Relaxed structures: CdZn3Se3Te

A uniaxial stress strained CdZn3Se3Te along [11-20]. Positive strain is tensile. Indices refer to the conventional cell of the ordered crystal (P3m1). The atoms and the rest of the lattice relaxed, so that the only stress is the imposed one.

CdZn3Se3Te (P3m1), relaxed in r2SCAN (our DFT code):
{"group": "P3m1", "cell": {"a": 4.137, "c": 13.81}, "sites": [["Cd", "1a", 0, 0, 0.5175], ["Se", "1a", 0, 0, 0.1746], ["Se", "1a", 0, 0, 0.7078], ["Se", "1b", "1/3", "2/3", 0.9411], ["Te", "1b", "1/3", "2/3", 0.4201], ["Zn", "1a", 0, 0, 0.9965], ["Zn", "1b", "1/3", "2/3", 0.2294], ["Zn", "1b", "1/3", "2/3", 0.763]]}

CdZn3Se3Te (P3m1), relaxed in PBEsol+U (Quantum ESPRESSO):
{"group": "P3m1", "cell": {"a": 4.116, "c": 13.745}, "sites": [["Cd", "1a", 0, 0, 0.5182], ["Se", "1a", 0, 0, 0.1749], ["Se", "1a", 0, 0, 0.7074], ["Se", "1b", "1/3", "2/3", 0.941], ["Te", "1b", "1/3", "2/3", 0.4206], ["Zn", "1a", 0, 0, 0.9962], ["Zn", "1b", "1/3", "2/3", 0.2291], ["Zn", "1b", "1/3", "2/3", 0.7625]]}

CdZn3Se3Te (P3m1), relaxed in optPBE-vdW (VASP):
{"group": "P3m1", "cell": {"a": 4.204, "c": 14.06}, "sites": [["Cd", "1a", 0, 0, 0.5174], ["Se", "1a", 0, 0, 0.1748], ["Se", "1a", 0, 0, 0.7072], ["Se", "1b", "1/3", "2/3", 0.9409], ["Te", "1b", "1/3", "2/3", 0.4205], ["Zn", "1a", 0, 0, 0.9966], ["Zn", "1b", "1/3", "2/3", 0.2297], ["Zn", "1b", "1/3", "2/3", 0.7628]]}

CdZn3Se3Te (P3m1), relaxed in WC (SIESTA):
{"group": "P3m1", "cell": {"a": 4.116, "c": 13.637}, "sites": [["Cd", "1a", 0, 0, 0.5184], ["Se", "1a", 0, 0, 0.1748], ["Se", "1a", 0, 0, 0.7092], ["Se", "1b", "1/3", "2/3", 0.9417], ["Te", "1b", "1/3", "2/3", 0.4209], ["Zn", "1a", 0, 0, 0.995], ["Zn", "1b", "1/3", "2/3", 0.2281], ["Zn", "1b", "1/3", "2/3", 0.7618]]}

CdZn3Se3Te (P3m1), -0.75% uniaxial strain along [11-20], relaxed in r2SCAN (our DFT code):
{"group": "Cm", "cell": {"a": 7.187, "b": 4.106, "c": 13.828, "beta": 90.03}, "sites": [["Cd", "2a", 0.3336, 0, 0.4823], ["Se", "2a", 0.0015, 0, 0.059], ["Se", "2a", 0.3315, 0, 0.8256], ["Se", "2a", 0.332, 0, 0.2923], ["Te", "2a", 0.0022, 0, 0.5801], ["Zn", "2a", 0.3338, 0, 0.0034], ["Zn", "2a", 0.4991, 0.5, 0.7704], ["Zn", "2a", 0.4996, 0.5, 0.2369]]}

CdZn3Se3Te (P3m1), -0.75% uniaxial strain along [11-20], relaxed in PBEsol (our DFT code):
{"group": "Cm", "cell": {"a": 7.138, "b": 4.075, "c": 13.74, "beta": 90.02}, "sites": [["Cd", "2a", 0.3331, 0, 0.4818], ["Se", "2a", 0.0017, 0, 0.059], ["Se", "2a", 0.3315, 0, 0.8253], ["Se", "2a", 0.3319, 0, 0.2925], ["Te", "2a", 0.0022, 0, 0.58], ["Zn", "2a", 0.3339, 0, 0.0036], ["Zn", "2a", 0.4992, 0.5, 0.7707], ["Zn", "2a", 0.4997, 0.5, 0.2372]]}

CdZn3Se3Te (P3m1), -0.75% uniaxial strain along [11-20], relaxed in optPBE-vdW (VASP):
{"group": "Cm", "cell": {"a": 7.308, "b": 4.172, "c": 14.075, "beta": 90.02}, "sites": [["Cd", "2a", 0.3333, 0, 0.4824], ["Se", "2a", 0.0018, 0, 0.0592], ["Se", "2a", 0.3315, 0, 0.8253], ["Se", "2a", 0.3318, 0, 0.2929], ["Te", "2a", 0.0023, 0, 0.5797], ["Zn", "2a", 0.3341, 0, 0.0033], ["Zn", "2a", 0.4991, 0.5, 0.7702], ["Zn", "2a", 0.4995, 0.5, 0.237]]}

CdZn3Se3Te (P3m1), -0.75% uniaxial strain along [11-20], relaxed in HSE06 (our DFT code):
{"group": "Cm", "cell": {"a": 7.229, "b": 4.13, "c": 13.865, "beta": 90.02}, "sites": [["Cd", "2a", 0.3334, 0, 0.483], ["Se", "2a", 0.0014, 0, 0.0591], ["Se", "2a", 0.3317, 0, 0.825], ["Se", "2a", 0.3321, 0, 0.2932], ["Te", "2a", 0.002, 0, 0.5788], ["Zn", "2a", 0.3338, 0, 0.0034], ["Zn", "2a", 0.4992, 0.5, 0.77], ["Zn", "2a", 0.4997, 0.5, 0.2375]]}

CdZn3Se3Te (P3m1), -0.75% uniaxial strain along [11-20], relaxed in WC (SIESTA):
{"group": "Cm", "cell": {"a": 7.158, "b": 4.085, "c": 13.653, "beta": 90.03}, "sites": [["Cd", "2a", 0.3338, 0, 0.4814], ["Se", "2a", 0.0017, 0, 0.0584], ["Se", "2a", 0.3309, 0, 0.8253], ["Se", "2a", 0.3317, 0, 0.2909], ["Te", "2a", 0.003, 0, 0.5793], ["Zn", "2a", 0.3337, 0, 0.0048], ["Zn", "2a", 0.4987, 0.5, 0.7718], ["Zn", "2a", 0.4997, 0.5, 0.238]]}

CdZn3Se3Te (P3m1), +0.75% uniaxial strain along [11-20], relaxed in r2SCAN (our DFT code):
{"group": "Cm", "cell": {"a": 7.144, "b": 4.168, "c": 13.791, "beta": 90.02}, "sites": [["Cd", "2a", 0.1671, 0.5, 0.4827], ["Se", "2a", 0.0015, 0, 0.0588], ["Se", "2a", 0.1648, 0.5, 0.8253], ["Se", "2a", 0.1652, 0.5, 0.2921], ["Te", "2a", 0.0024, 0, 0.5797], ["Zn", "2a", 0.1671, 0.5, 0.0036], ["Zn", "2a", 0.499, 0.5, 0.7707], ["Zn", "2a", 0.4995, 0.5, 0.2371]]}

CdZn3Se3Te (P3m1), +0.75% uniaxial strain along [11-20], relaxed in PBEsol (our DFT code):
{"group": "Cm", "cell": {"a": 7.085, "b": 4.137, "c": 13.707, "beta": 90.02}, "sites": [["Cd", "2a", 0.1664, 0.5, 0.4821], ["Se", "2a", 0.0018, 0, 0.0588], ["Se", "2a", 0.1648, 0.5, 0.825], ["Se", "2a", 0.1652, 0.5, 0.2923], ["Te", "2a", 0.0022, 0, 0.5796], ["Zn", "2a", 0.1673, 0.5, 0.0038], ["Zn", "2a", 0.4992, 0.5, 0.7709], ["Zn", "2a", 0.4997, 0.5, 0.2375]]}

CdZn3Se3Te (P3m1), +0.75% uniaxial strain along [11-20], relaxed in optPBE-vdW (VASP):
{"group": "Cm", "cell": {"a": 7.253, "b": 4.235, "c": 14.044, "beta": 90.01}, "sites": [["Cd", "2a", 0.1666, 0.5, 0.4827], ["Se", "2a", 0.0019, 0, 0.059], ["Se", "2a", 0.1647, 0.5, 0.8251], ["Se", "2a", 0.1651, 0.5, 0.2927], ["Te", "2a", 0.0024, 0, 0.5793], ["Zn", "2a", 0.1675, 0.5, 0.0035], ["Zn", "2a", 0.499, 0.5, 0.7703], ["Zn", "2a", 0.4995, 0.5, 0.2373]]}

CdZn3Se3Te (P3m1), +0.75% uniaxial strain along [11-20], relaxed in HSE06 (our DFT code):
{"group": "Cm", "cell": {"a": 7.187, "b": 4.193, "c": 13.827, "beta": 90.01}, "sites": [["Cd", "2a", 0.1669, 0.5, 0.4835], ["Se", "2a", 0.0015, 0, 0.0588], ["Se", "2a", 0.165, 0.5, 0.8247], ["Se", "2a", 0.1652, 0.5, 0.2929], ["Te", "2a", 0.0021, 0, 0.5784], ["Zn", "2a", 0.1672, 0.5, 0.0036], ["Zn", "2a", 0.4993, 0.5, 0.7702], ["Zn", "2a", 0.4995, 0.5, 0.2378]]}

CdZn3Se3Te (P3m1), +0.75% uniaxial strain along [11-20], relaxed in WC (SIESTA):
{"group": "Cm", "cell": {"a": 7.097, "b": 4.147, "c": 13.619, "beta": 90.04}, "sites": [["Cd", "2a", 0.1685, 0.5, 0.4818], ["Se", "2a", 0.0021, 0, 0.0582], ["Se", "2a", 0.1631, 0.5, 0.825], ["Se", "2a", 0.1647, 0.5, 0.2907], ["Te", "2a", 0.0043, 0, 0.579], ["Zn", "2a", 0.1673, 0.5, 0.005], ["Zn", "2a", 0.4974, 0.5, 0.7719], ["Zn", "2a", 0.4992, 0.5, 0.2383]]}

CdZn3Se3Te (P3m1), +1.5% uniaxial strain along [11-20], relaxed in r2SCAN (our DFT code):
{"group": "Cm", "cell": {"a": 7.122, "b": 4.199, "c": 13.772, "beta": 90.05}, "sites": [["Cd", "2a", 0.1675, 0.5, 0.4829], ["Se", "2a", 0.0031, 0, 0.0587], ["Se", "2a", 0.1628, 0.5, 0.8251], ["Se", "2a", 0.1638, 0.5, 0.292], ["Te", "2a", 0.0048, 0, 0.5795], ["Zn", "2a", 0.1677, 0.5, 0.0037], ["Zn", "2a", 0.498, 0.5, 0.7708], ["Zn", "2a", 0.499, 0.5, 0.2373]]}

CdZn3Se3Te (P3m1), +1.5% uniaxial strain along [11-20], relaxed in PBEsol (our DFT code):
{"group": "Cm", "cell": {"a": 7.063, "b": 4.167, "c": 13.686, "beta": 90.06}, "sites": [["Cd", "2a", 0.1667, 0.5, 0.4824], ["Se", "2a", 0.0035, 0, 0.0587], ["Se", "2a", 0.1628, 0.5, 0.8248], ["Se", "2a", 0.1638, 0.5, 0.2922], ["Te", "2a", 0.0045, 0, 0.5794], ["Zn", "2a", 0.1679, 0.5, 0.0039], ["Zn", "2a", 0.4982, 0.5, 0.771], ["Zn", "2a", 0.4992, 0.5, 0.2376]]}

CdZn3Se3Te (P3m1), +1.5% uniaxial strain along [11-20], relaxed in PBEsol+U (Quantum ESPRESSO):
{"group": "Cm", "cell": {"a": 7.079, "b": 4.177, "c": 13.708, "beta": 90.06}, "sites": [["Cd", "2a", 0.1672, 0.5, 0.4822], ["Se", "2a", 0.0036, 0, 0.0587], ["Se", "2a", 0.1625, 0.5, 0.8248], ["Se", "2a", 0.1636, 0.5, 0.2923], ["Te", "2a", 0.005, 0, 0.5791], ["Zn", "2a", 0.1679, 0.5, 0.004], ["Zn", "2a", 0.4979, 0.5, 0.7711], ["Zn", "2a", 0.4991, 0.5, 0.2378]]}

CdZn3Se3Te (P3m1), +1.5% uniaxial strain along [11-20], relaxed in optPBE-vdW (VASP):
{"group": "Cm", "cell": {"a": 7.23, "b": 4.267, "c": 14.024, "beta": 90.05}, "sites": [["Cd", "2a", 0.1673, 0.5, 0.483], ["Se", "2a", 0.0036, 0, 0.0589], ["Se", "2a", 0.1626, 0.5, 0.8249], ["Se", "2a", 0.1636, 0.5, 0.2926], ["Te", "2a", 0.005, 0, 0.5792], ["Zn", "2a", 0.1682, 0.5, 0.0036], ["Zn", "2a", 0.4977, 0.5, 0.7704], ["Zn", "2a", 0.4988, 0.5, 0.2374]]}

CdZn3Se3Te (P3m1), +1.5% uniaxial strain along [11-20], relaxed in HSE06 (our DFT code):
{"group": "Cm", "cell": {"a": 7.165, "b": 4.224, "c": 13.807, "beta": 90.03}, "sites": [["Cd", "2a", 0.1671, 0.5, 0.4837], ["Se", "2a", 0.003, 0, 0.0587], ["Se", "2a", 0.1633, 0.5, 0.8245], ["Se", "2a", 0.1639, 0.5, 0.2929], ["Te", "2a", 0.0042, 0, 0.5783], ["Zn", "2a", 0.1677, 0.5, 0.0038], ["Zn", "2a", 0.4984, 0.5, 0.7703], ["Zn", "2a", 0.4991, 0.5, 0.2379]]}

CdZn3Se3Te (P3m1), +1.5% uniaxial strain along [11-20], relaxed in WC (SIESTA):
{"group": "Cm", "cell": {"a": 7.07, "b": 4.177, "c": 13.595, "beta": 90.06}, "sites": [["Cd", "2a", 0.1707, 0.5, 0.482], ["Se", "2a", 0.0042, 0, 0.0581], ["Se", "2a", 0.1603, 0.5, 0.8248], ["Se", "2a", 0.1617, 0.5, 0.2906], ["Te", "2a", 0.0085, 0, 0.5788], ["Zn", "2a", 0.1682, 0.5, 0.0051], ["Zn", "2a", 0.4957, 0.5, 0.7721], ["Zn", "2a", 0.4973, 0.5, 0.2385]]}

CdZn3Se3Te (P3m1), +1.5% uniaxial strain along [11-20], other dimensions held, relaxed in r2SCAN (our DFT code):
{"group": "Cm", "cell": {"a": 7.166, "b": 4.199, "c": 13.809, "beta": 90.0}, "sites": [["Cd", "2a", 0.1672, 0.5, 0.5169], ["Se", "2a", 0.0021, 0, 0.9413], ["Se", "2a", 0.1641, 0.5, 0.1749], ["Se", "2a", 0.1646, 0.5, 0.7079], ["Te", "2a", 0.0032, 0, 0.4206], ["Zn", "2a", 0.1675, 0.5, 0.9963], ["Zn", "2a", 0.4987, 0.5, 0.2293], ["Zn", "2a", 0.4992, 0.5, 0.7627]]}

CdZn3Se3Te (P3m1), +1.5% uniaxial strain along [11-20], other dimensions held, relaxed in PBEsol (our DFT code):
{"group": "Cm", "cell": {"a": 7.111, "b": 4.167, "c": 13.724, "beta": 90.0}, "sites": [["Cd", "2a", 0.1666, 0.5, 0.5174], ["Se", "2a", 0.0023, 0, 0.9413], ["Se", "2a", 0.1642, 0.5, 0.1752], ["Se", "2a", 0.1647, 0.5, 0.7077], ["Te", "2a", 0.0029, 0, 0.4208], ["Zn", "2a", 0.1675, 0.5, 0.9961], ["Zn", "2a", 0.4989, 0.5, 0.2291], ["Zn", "2a", 0.4994, 0.5, 0.7624]]}

CdZn3Se3Te (P3m1), +1.5% uniaxial strain along [11-20], other dimensions held, relaxed in optPBE-vdW (VASP):
{"group": "Cm", "cell": {"a": 7.281, "b": 4.267, "c": 14.06, "beta": 90.0}, "sites": [["Cd", "2a", 0.1667, 0.5, 0.5168], ["Se", "2a", 0.0023, 0, 0.9411], ["Se", "2a", 0.1643, 0.5, 0.1751], ["Se", "2a", 0.1646, 0.5, 0.7073], ["Te", "2a", 0.0031, 0, 0.4211], ["Zn", "2a", 0.1677, 0.5, 0.9964], ["Zn", "2a", 0.4988, 0.5, 0.2297], ["Zn", "2a", 0.4992, 0.5, 0.7625]]}

CdZn3Se3Te (P3m1), +1.5% uniaxial strain along [11-20], other dimensions held, relaxed in HSE06 (our DFT code):
{"group": "Cm", "cell": {"a": 7.208, "b": 4.224, "c": 13.845, "beta": 90.0}, "sites": [["Cd", "2a", 0.1669, 0.5, 0.5161], ["Se", "2a", 0.0021, 0, 0.9412], ["Se", "2a", 0.1644, 0.5, 0.1755], ["Se", "2a", 0.1647, 0.5, 0.707], ["Te", "2a", 0.0029, 0, 0.4219], ["Zn", "2a", 0.1675, 0.5, 0.9963], ["Zn", "2a", 0.499, 0.5, 0.2298], ["Zn", "2a", 0.4993, 0.5, 0.7621]]}

CdZn3Se3Te (P3m1), +1.5% uniaxial strain along [11-20], other dimensions held, relaxed in WC (SIESTA):
{"group": "Cm", "cell": {"a": 7.129, "b": 4.177, "c": 13.638, "beta": 90.0}, "sites": [["Cd", "2a", 0.1675, 0.5, 0.5178], ["Se", "2a", 0.0026, 0, 0.9419], ["Se", "2a", 0.1637, 0.5, 0.1752], ["Se", "2a", 0.164, 0.5, 0.7093], ["Te", "2a", 0.0038, 0, 0.4215], ["Zn", "2a", 0.1675, 0.5, 0.9949], ["Zn", "2a", 0.4985, 0.5, 0.228], ["Zn", "2a", 0.499, 0.5, 0.7615]]}
